Relaxed structures: FeGe2

Biaxial strain was applied to FeGe2 in the (110) plane. Positive strain is tensile. The atoms and the rest of the lattice relaxed, so that the only stress is the imposed one.

FeGe2 (I4/mcm), spin-polarized, relaxed in HSEsol:
{"group": "I4/mcm", "cell": {"a": 5.925, "c": 4.917}, "sites": [["Fe", "4a", 0, 0, 0.25], ["Ge", "8h", 0.1548, 0.3452, 0]]}

FeGe2 (I4/mcm), +0.8% biaxial strain in the (110) plane, spin-polarized, relaxed in r2SCAN:
{"group": "Fmmm", "cell": {"a": 4.948, "b": 8.368, "c": 8.448}, "sites": [["Fe", "8f", 0.25, 0.25, 0.25], ["Ge", "8h", 0, 0.155, 0.5], ["Ge", "8i", 0, 0, 0.1541]]}

FeGe2 (I4/mcm), +0.8% biaxial strain in the (110) plane, spin-polarized, relaxed in PBEsol:
{"group": "Fmmm", "cell": {"a": 4.919, "b": 8.176, "c": 8.278}, "sites": [["Fe", "8f", 0.25, 0.25, 0.25], ["Ge", "8h", 0, 0.1572, 0.5], ["Ge", "8i", 0, 0, 0.1564]]}

FeGe2 (I4/mcm), +0.8% biaxial strain in the (110) plane, spin-polarized, relaxed in HSEsol:
{"group": "Fmmm", "cell": {"a": 4.956, "b": 8.35, "c": 8.446}, "sites": [["Fe", "8f", 0.25, 0.25, 0.25], ["Ge", "8h", 0, 0.1553, 0.5], ["Ge", "8i", 0, 0, 0.1544]]}

FeGe2 (I4/mcm), +1.6% biaxial strain in the (110) plane, spin-polarized, relaxed in r2SCAN:
{"group": "Fmmm", "cell": {"a": 4.988, "b": 8.344, "c": 8.515}, "sites": [["Fe", "8f", 0.25, 0.25, 0.25], ["Ge", "8h", 0, 0.1554, 0.5], ["Ge", "8i", 0, 0, 0.1535]]}

FeGe2 (I4/mcm), +1.6% biaxial strain in the (110) plane, spin-polarized, relaxed in PBEsol:
{"group": "Fmmm", "cell": {"a": 4.958, "b": 8.14, "c": 8.344}, "sites": [["Fe", "8f", 0.25, 0.25, 0.25], ["Ge", "8h", 0, 0.1577, 0.5], ["Ge", "8i", 0, 0, 0.1561]]}

FeGe2 (I4/mcm), +1.6% biaxial strain in the (110) plane, spin-polarized, relaxed in HSEsol:
{"group": "Fmmm", "cell": {"a": 4.995, "b": 8.323, "c": 8.513}, "sites": [["Fe", "8f", 0.25, 0.25, 0.25], ["Ge", "8h", 0, 0.1557, 0.5], ["Ge", "8i", 0, 0, 0.1538]]}

FeGe2 (I4/mcm), +2.4% biaxial strain in the (110) plane, spin-polarized, relaxed in r2SCAN:
{"group": "Fmmm", "cell": {"a": 5.027, "b": 8.317, "c": 8.582}, "sites": [["Fe", "8f", 0.25, 0.25, 0.25], ["Ge", "8h", 0, 0.1559, 0], ["Ge", "8i", 0, 0, 0.347]]}

FeGe2 (I4/mcm), +2.4% biaxial strain in the (110) plane, spin-polarized, relaxed in PBEsol:
{"group": "Fmmm", "cell": {"a": 4.997, "b": 8.103, "c": 8.409}, "sites": [["Fe", "8f", 0.25, 0.25, 0.25], ["Ge", "8h", 0, 0.1582, 0], ["Ge", "8i", 0, 0, 0.3441]]}

FeGe2 (I4/mcm), +2.4% biaxial strain in the (110) plane, spin-polarized, relaxed in HSEsol:
{"group": "Fmmm", "cell": {"a": 5.034, "b": 8.301, "c": 8.58}, "sites": [["Fe", "8f", 0.25, 0.25, 0.25], ["Ge", "8h", 0, 0.1559, 0], ["Ge", "8i", 0, 0, 0.3469]]}

FeGe2 (I4/mcm), +2.4% biaxial strain in the (110) plane, spin-polarized, relaxed in HSE06 (doubtful):
{"group": "Fmmm", "cell": {"a": 5.119, "b": 8.423, "c": 8.697}, "sites": [["Fe", "8f", 0.25, 0.25, 0.25], ["Ge", "8h", 0, 0.1543, 0], ["Ge", "8i", 0, 0, 0.3488]]}

FeGe2 (I4/mcm), +2.4% biaxial strain in the (110) plane, other dimensions held, spin-polarized, relaxed in r2SCAN:
{"group": "Fmmm", "cell": {"a": 5.027, "b": 8.381, "c": 8.582}, "sites": [["Fe", "8f", 0.25, 0.25, 0.25], ["Ge", "8h", 0, 0.1554, 0], ["Ge", "8i", 0, 0, 0.3467]]}

FeGe2 (I4/mcm), +2.4% biaxial strain in the (110) plane, other dimensions held, spin-polarized, relaxed in PBEsol:
{"group": "Fmmm", "cell": {"a": 4.997, "b": 8.212, "c": 8.409}, "sites": [["Fe", "8f", 0.25, 0.25, 0.25], ["Ge", "8h", 0, 0.1577, 0], ["Ge", "8i", 0, 0, 0.3437]]}

FeGe2 (I4/mcm), +2.4% biaxial strain in the (110) plane, other dimensions held, spin-polarized, relaxed in HSEsol:
{"group": "Fmmm", "cell": {"a": 5.034, "b": 8.379, "c": 8.58}, "sites": [["Fe", "8f", 0.25, 0.25, 0.25], ["Ge", "8h", 0, 0.1554, 0], ["Ge", "8i", 0, 0, 0.3466]]}
